Relaxed structures: TaRh2Zn

In TaRh2Zn, every Ta atom was replaced by Nb or Hf. Each began in the structure of TaRh2Zn, and the atoms and the lattice relaxed within its symmetry.

TaRh2Zn (I4/mmm), relaxed in SCAN+rVV10 (VASP):
{"group": "I4/mmm", "cell": {"a": 4.069, "c": 6.882}, "sites": [["Rh", "4d", 0, 0.5, 0.25], ["Ta", "2a", 0, 0, 0], ["Zn", "2b", 0, 0, 0.5]]}

TaRh2Zn (I4/mmm), relaxed in r2SCAN+D3(BJ)+SOC (our DFT code):
{"group": "I4/mmm", "cell": {"a": 4.078, "c": 6.881}, "sites": [["Rh", "4d", 0, 0.5, 0.25], ["Ta", "2a", 0, 0, 0], ["Zn", "2b", 0, 0, 0.5]]}

NbRh2Zn (I4/mmm), relaxed in SCAN+rVV10 (VASP):
{"group": "I4/mmm", "cell": {"a": 4.054, "c": 6.969}, "sites": [["Nb", "2a", 0, 0, 0], ["Rh", "4d", 0, 0.5, 0.25], ["Zn", "2b", 0, 0, 0.5]]}

NbRh2Zn (I4/mmm), relaxed in r2SCAN+D3(BJ)+SOC (our DFT code):
{"group": "I4/mmm", "cell": {"a": 4.06, "c": 6.964}, "sites": [["Nb", "2a", 0, 0, 0], ["Rh", "4d", 0, 0.5, 0.25], ["Zn", "2b", 0, 0, 0.5]]}

NbRh2Zn (I4/mmm), relaxed in HSE06 (our DFT code):
{"group": "I4/mmm", "cell": {"a": 4.09, "c": 6.913}, "sites": [["Nb", "2a", 0, 0, 0], ["Rh", "4d", 0, 0.5, 0.25], ["Zn", "2b", 0, 0, 0.5]]}

HfRh2Zn (Fm-3m), relaxed in SCAN+rVV10 (VASP):
{"group": "Fm-3m", "cell": {"a": 6.173}, "sites": [["Hf", "4a", 0, 0, 0], ["Rh", "8c", 0.25, 0.25, 0.25], ["Zn", "4b", 0, 0, 0.5]]}

HfRh2Zn (Fm-3m), relaxed in r2SCAN+D3(BJ)+SOC (our DFT code):
{"group": "Fm-3m", "cell": {"a": 6.196}, "sites": [["Hf", "4a", 0, 0, 0], ["Rh", "8c", 0.25, 0.25, 0.25], ["Zn", "4b", 0, 0, 0.5]]}

HfRh2Zn (I4/mmm), held on the lattice of TaRh2Zn, relaxed in r2SCAN (our DFT code):
{"group": "I4/mmm", "cell": {"a": 4.098, "c": 6.911}, "sites": [["Hf", "2a", 0, 0, 0], ["Rh", "4d", 0, 0.5, 0.25], ["Zn", "2b", 0, 0, 0.5]]}

HfRh2Zn (I4/mmm), held on the lattice of TaRh2Zn, relaxed in PBEsol (our DFT code):
{"group": "I4/mmm", "cell": {"a": 4.063, "c": 6.934}, "sites": [["Hf", "2a", 0, 0, 0], ["Rh", "4d", 0, 0.5, 0.25], ["Zn", "2b", 0, 0, 0.5]]}

HfRh2Zn (I4/mmm), held on the lattice of TaRh2Zn, relaxed in SCAN+rVV10 (VASP):
{"group": "I4/mmm", "cell": {"a": 4.069, "c": 6.882}, "sites": [["Hf", "2a", 0, 0, 0], ["Rh", "4d", 0, 0.5, 0.25], ["Zn", "2b", 0, 0, 0.5]]}

HfRh2Zn (I4/mmm), held on the lattice of TaRh2Zn, relaxed in r2SCAN+D3(BJ)+SOC (our DFT code):
{"group": "I4/mmm", "cell": {"a": 4.078, "c": 6.881}, "sites": [["Hf", "2a", 0, 0, 0], ["Rh", "4d", 0, 0.5, 0.25], ["Zn", "2b", 0, 0, 0.5]]}

HfRh2Zn (I4/mmm), held on the lattice of TaRh2Zn, relaxed in HSE06 (our DFT code):
{"group": "I4/mmm", "cell": {"a": 4.101, "c": 6.879}, "sites": [["Hf", "2a", 0, 0, 0], ["Rh", "4d", 0, 0.5, 0.25], ["Zn", "2b", 0, 0, 0.5]]}
